Relaxed structures: ZrTi3N4

In ZrTi3N4, one Zr atom in 4 was replaced by V, Hf or Pb. All runs used one cell of 32 atoms, in which the atoms and the lattice relaxed.

V substituting for Zr in ZrTi3N4 (Pm-3m), 1 in 4, relaxed in r2SCAN (VASP):
{"group": "Im-3m", "cell": {"a": 8.626}, "sites": [["N", "8c", 0.25, 0.25, 0.25], ["N", "12d", 0, 0.25, 0.5], ["N", "12e", 0, 0, 0.2435], ["Ti", "24h", 0, 0.246, 0.246], ["V", "2a", 0, 0, 0], ["Zr", "6b", 0, 0, 0.5]]}

V substituting for Zr in ZrTi3N4 (Pm-3m), 1 in 4, relaxed in PBEsol (VASP):
{"group": "Im-3m", "cell": {"a": 8.559}, "sites": [["N", "8c", 0.25, 0.25, 0.25], ["N", "12d", 0, 0.25, 0.5], ["N", "12e", 0, 0, 0.2426], ["Ti", "24h", 0, 0.2465, 0.2465], ["V", "2a", 0, 0, 0], ["Zr", "6b", 0, 0, 0.5]]}

Pb substituting for Zr in ZrTi3N4 (Pm-3m), 1 in 4, relaxed in r2SCAN (VASP):
{"group": "Im-3m", "cell": {"a": 8.758}, "sites": [["N", "8c", 0.25, 0.25, 0.25], ["N", "12d", 0, 0.25, 0.5], ["N", "12e", 0, 0, 0.2555], ["Pb", "2a", 0, 0, 0], ["Ti", "24h", 0, 0.2564, 0.2564], ["Zr", "6b", 0, 0, 0.5]]}

Pb substituting for Zr in ZrTi3N4 (Pm-3m), 1 in 4, relaxed in PBEsol (VASP):
{"group": "Im-3m", "cell": {"a": 8.69}, "sites": [["N", "8c", 0.25, 0.25, 0.25], ["N", "12d", 0, 0.25, 0.5], ["N", "12e", 0, 0, 0.2549], ["Pb", "2a", 0, 0, 0], ["Ti", "24h", 0, 0.2566, 0.2566], ["Zr", "6b", 0, 0, 0.5]]}
